Relaxed structures: Zr4NbGa3

In Zr4NbGa3, every Zr atom was replaced by Al, V, Cr or Mn. Each began in the structure of Zr4NbGa3, and the atoms and the lattice relaxed within its symmetry.

Al4NbGa3 (I4/mmm), unstable to distortion according to a learned potential, relaxed in PBEsol (VASP):
{"group": "I4/mmm", "cell": {"a": 4.68, "c": 11.949}, "sites": [["Al", "8g", 0, 0.5, 0.1253], ["Ga", "2b", 0, 0, 0.5], ["Ga", "4e", 0, 0, 0.2316], ["Nb", "2a", 0, 0, 0]]}

V4NbGa3 (I4/mmm), unstable to distortion according to a learned potential, relaxed in PBEsol (VASP):
{"group": "I4/mmm", "cell": {"a": 4.338, "c": 11.909}, "sites": [["Ga", "2b", 0, 0, 0.5], ["Ga", "4e", 0, 0, 0.2443], ["Nb", "2a", 0, 0, 0], ["V", "8g", 0, 0.5, 0.1315]]}

Cr4NbGa3 (I4/mmm), spin-polarized, relaxed in PBEsol (VASP):
{"group": "I4/mmm", "cell": {"a": 4.236, "c": 12.128}, "sites": [["Cr", "8g", 0, 0.5, 0.1273], ["Ga", "2b", 0, 0, 0.5], ["Ga", "4e", 0, 0, 0.2463], ["Nb", "2a", 0, 0, 0]]}

Mn4NbGa3 (I4/mmm), spin-polarized, relaxed in PBEsol (VASP):
{"group": "I4/mmm", "cell": {"a": 4.173, "c": 11.629}, "sites": [["Ga", "2b", 0, 0, 0.5], ["Ga", "4e", 0, 0, 0.2477], ["Mn", "8g", 0, 0.5, 0.131], ["Nb", "2a", 0, 0, 0]]}

Al4NbGa3 (I4/mmm), held on the lattice of Zr4NbGa3, relaxed in r2SCAN (VASP):
{"group": "I4/mmm", "cell": {"a": 4.722, "c": 13.73}, "sites": [["Al", "8g", 0, 0.5, 0.1158], ["Ga", "2b", 0, 0, 0.5], ["Ga", "4e", 0, 0, 0.2239], ["Nb", "2a", 0, 0, 0]]}

Al4NbGa3 (I4/mmm), held on the lattice of Zr4NbGa3, relaxed in PBEsol (VASP):
{"group": "I4/mmm", "cell": {"a": 4.645, "c": 13.781}, "sites": [["Al", "8g", 0, 0.5, 0.1173], ["Ga", "2b", 0, 0, 0.5], ["Ga", "4e", 0, 0, 0.2293], ["Nb", "2a", 0, 0, 0]]}
